Crystal record: Ga2Si4O11 (P-1)

This crystal was built from Al2Si4O11 (P-1) by replacing Al by Ga.

VASP relaxed the cell in HSE06+D3, with PBE PAW potentials (O, Si, Ga_d), a 520 eV cutoff, Gaussian smearing of 0.02 eV, 25% exact exchange screened at 0.2 1/Å, and energies, forces and stresses corrected to twice the k-points along each axis by r2SCAN's change. A copy was also relaxed with r2SCAN+D3(BJ) (VASP).

Computing times, on virtual CPUs of a shared Intel Xeon server
Method | k-points | One run
HSE06+D3 (VASP) | 3×3×2 | 12 min on 16 CPUs
r2SCAN+D3(BJ) (VASP) | 5×5×3 | 4 min on 4 CPUs
SCAN (VASP) | 5×5×3 | 9.3 min on 2 CPUs
v2-sregTM (VASP) | 5×5×3 | 5.2 min on 2 CPUs
HSE06+BSE (VASP) | 5×5×3 | 31 min on 16 CPUs
One run is the wall time to compute the 17-atom cell from scratch, at fixed geometry with those k-points, plus any analysis of its bands, orbitals and charges, which differs between methods. Semilocal runs correct the energies, forces and stresses of HSE06+D3 (VASP) for a coarse k-mesh, and a single run's time leaves them out. The time of a method with +BSE in its name includes its semilocal bands and screening, but not the run whose gap it borrows.

A machine-learned potential finds that this structure, once disturbed, distorts and gains at least 12 meV per atom. HSE06+D3 (VASP): In tests on layered crystals, this functional mostly had a layer's own lattice within 1%, but put the layers 2 to 3% too far apart. The HSE06+D3 k-mesh is coarse, which can put its gap about 0.05 eV off.

Property | Method and value
Band gap (eV) | HSE06+D3 gives 5.62, r2SCAN+D3(BJ) gives 4.29
Formation energy (eV/atom) | r2SCAN+D3(BJ) gives −2.719
Volume per atom (Å³) | HSE06+D3 gives 13.67, r2SCAN+D3(BJ) gives 13.39

In HSE06+D3 the gap is nearly direct; the conduction edge is mainly O s and Ga s. Excitons were added by the Bethe-Salpeter equation (HSE06+BSE, in VASP), on r2SCAN bands moved rigidly to the gap of HSE06+D3. In tests, such excitons' binding energies lay 10 to 90% above those of published calculations. The ions are held still. In a polar crystal their screening weakens the real binding, at times severalfold if it is well under 1 eV. The equation's k-mesh and limited bands can put its refractive index 5% off, or 10% near the absorption edge. HSE06's gap is often 1 to 3 eV too narrow in a wide-gap crystal, and about 1 eV in a thin film, which puts the excitons too low by as much, and an index up to 15% too high. In HSE06+BSE, the lowest direct exciton's binding energy is 1.39 eV, the lowest bright exciton's energy is 4.23 eV and the mean refractive index at 589 nm is 1.60. The binding energy counts from the smallest direct gap, and that exciton is bright.

At 0 K, the machine-learned potential MACE-MPA-0+D3(BJ) finds it unstable, with imaginary vibration at the zone centre (down to 155i cm⁻¹).

The crystal is triclinic (P-1). Its primitive cell in fractional coordinates:
a, b, c = 5.266, 5.267, 9.656 Å; α, β, γ = 86.17°, 81.02°, 61.45°
O 0 0 0
O 0.0843 0.3017 0.3579
O 0.9157 0.6983 0.6421
O 0.1281 0.4894 0.874
O 0.8719 0.5106 0.126
O 0.4024 0.185 0.6419
O 0.5976 0.815 0.3581
O 0.4183 0.6723 0.6755
O 0.5817 0.3277 0.3245
O 0.4544 0.0923 0.1264
O 0.5456 0.9077 0.8736
Ga 0.1893 0.189 0
Ga 0.8107 0.811 0
Si 0.2203 0.5116 0.7062
Si 0.7797 0.4884 0.2938
Si 0.4287 0.1383 0.2945
Si 0.5713 0.8617 0.7055